Crystal record: AgSb2Cl12 (P-1)

AgSb2Cl12 was derived from AgSb2F12 (P-1) by replacing F by Cl.

Method
The geometry is from r2SCAN+D3(BJ) (our DFT code, 500 eV cutoff) under symmetry constraints. Values from the hybrid HSE06+D3(BJ) (our DFT code) and rVV10 (our DFT code) follow a separate relaxation.

Computing times, on virtual CPUs of a shared AMD EPYC server
Method | k-points | One run
r2SCAN+D3(BJ) (our DFT code) | 6×6×3 | 97 s on 2 CPUs
rVV10 (our DFT code) | 6×6×3 | 2.1 min on 1 CPU
HSE06+D3(BJ) (our DFT code) | 6×6×3 | 2.5 min on 8 CPUs
One run is the wall time to compute the 15-atom cell from scratch, at fixed geometry with those k-points, plus any analysis of its bands, orbitals and charges, which differs between methods.

HSE06+D3(BJ) (our DFT code): In tests on layered crystals, this functional made a layer's own lattice about 1% too small, and put the layers about 3% too close. HSE06+D3(BJ) tends to make a metal's bands too wide and its moments too large, so a GGA is often nearer to measurement. The density of states is a broadened average over interpolated bands, and can be 20% or more from the value at the Fermi level itself.

Structure
The crystal is triclinic (P-1). Its primitive cell in extended XYZ format, in Å:
15
Lattice="2.5997 -5.7149 0.0676 6.6084 -0.1559 0.0798 2.649 0.7528 10.4278" pbc="T T T"
Cl 2.907 -0.843 2.899
Cl 8.95 -4.275 7.676
Cl 3.875 -0.731 6.627
Cl 7.982 -4.387 3.948
Cl 4.738 -0.525 9.953
Cl 7.119 -4.593 0.622
Cl 7.942 -1.114 9.244
Cl 3.915 -4.004 1.331
Cl 7.221 -1.354 5.882
Cl 4.636 -3.764 4.693
Cl 6.222 -1.934 2.373
Cl 5.635 -3.184 8.202
Ag 0 0 0
Sb 5.912 -0.847 7.738
Sb 5.945 -4.271 2.837

Properties
Property | r2SCAN+D3(BJ) | HSE06+D3(BJ) | rVV10
Formation energy (eV/atom) | −0.798 | −0.685 | −0.746
Volume per atom (Å³) | 25.91 | 25.62 | 25.98
Bulk modulus (GPa) | 15 | n/a | 18
Density of states within 0.4 eV of E_F (states/eV per atom) | 0.30 | 0.18 | 0.44

It has no band gap in r2SCAN+D3(BJ), and the states at the Fermi level are mainly Cl p and Ag d. It has none in HSE06+D3(BJ) either. VdW-DF2 in the program VASP disagrees on the density of states within 0.4 eV of E_F, giving 0.58 states/eV per atom.

Stability
At 0 K, rVV10 finds no imaginary vibration at the zone centre.